Triclinic C10H8ClNO2S from first principles

This crystal was built from C10H8FNO2S (P-1) by replacing F by Cl.

Structure relaxed by HSE06+D3 in the program VASP. Relaxed separately: r2SCAN+D3(BJ) (our DFT code).

Computing times, on virtual CPUs of a shared AMD EPYC server
Method | k-points | One run
HSE06+D3 (VASP) | 2×2×2 | not given
r2SCAN+D3(BJ) (our DFT code) | 3×3×3 | 2 min on 1 CPU
mBEEF (VASP) | 3×3×3 | not given
r2SCAN (VASP) | 3×3×3 | not given
HISS (our DFT code) | 2×2×2 | 90 s on 2 CPUs
One run is the wall time to compute the 46-atom cell from scratch, at fixed geometry with those k-points, plus any analysis of its bands, orbitals and charges, which differs between methods. Semilocal runs correct the energies, forces and stresses of HSE06+D3 (VASP) and HISS (our DFT code) for a coarse k-mesh, and a single run's time leaves them out.

The formation energy's elemental references include diamond-cubic C and the S8 molecule. HSE06+D3 (VASP): In tests on layered crystals, this functional mostly had a layer's own lattice within 1%, but put the layers 2 to 3% too far apart. The HSE06+D3 k-mesh is coarse, which can put its gap about 0.05 eV off.

data_C10H8ClNO2S
_symmetry_space_group_name_H-M 'P-1'
_symmetry_Int_Tables_number 2
_cell_length_a 7.207
_cell_length_b 8.654
_cell_length_c 9.128
_cell_angle_alpha 73.04
_cell_angle_beta 79.14
_cell_angle_gamma 87.01
loop_
_atom_site_label
_atom_site_fract_x
_atom_site_fract_y
_atom_site_fract_z
H1 0.4455 0.7082 0.0258
H2 0.748 0.1897 0.2636
H3 0.6279 0.3814 0.1887
H4 0.3381 0.5496 0.3131
H5 0.2901 0.6021 0.5659
H6 0.128 0.3968 0.804
H7 0.0137 0.1419 0.7807
H8 0.0629 0.0887 0.5269
C1 0.5994 0.2012 0.0703
C2 0.6411 0.2534 0.2004
C3 0.4586 0.1628 0.2234
C4 0.4354 0.0007 0.3212
C5 0.2058 0.3151 0.4056
C6 0.2703 0.4594 0.416
C7 0.2422 0.4882 0.56
C8 0.1513 0.3738 0.6913
C9 0.0868 0.2303 0.6793
C10 0.1139 0.1999 0.5363
N1 0.5891 0.1299 0.599
O1 0.2825 0.4232 0.1037
O2 0.0969 0.1712 0.2232
Cl1 0.7254 0.0457 0.0157
S1 0.2426 0.2756 0.2255

Method | Band gap (eV) | Formation energy (eV/atom) | Volume per atom (Å³)
HSE06+D3 | 4.98 | n/a | 11.63
r2SCAN+D3(BJ) | 4.11 | −0.125 | 11.36

In HSE06+D3 the gap is indirect; the valence edge is mainly C p; the conduction edge is mainly C p.

At 0 K, rVV10 in our DFT code finds no imaginary vibration at the zone centre.